Relaxed structures: Ti2CoCu

In Ti2CoCu, every Ti atom was replaced by Nb, Hf, Ta or W. Each began in the structure of Ti2CoCu, and the atoms and the lattice relaxed within its symmetry.

Hf2CoCu (P4/mmm), held on the lattice of Ti2CoCu, spin-polarized, relaxed in PBEsol (Quantum ESPRESSO):
{"group": "P4/mmm", "cell": {"a": 4.244, "c": 2.936}, "sites": [["Co", "1d", 0.5, 0.5, 0.5], ["Cu", "1b", 0, 0, 0.5], ["Hf", "2f", 0, 0.5, 0]]}
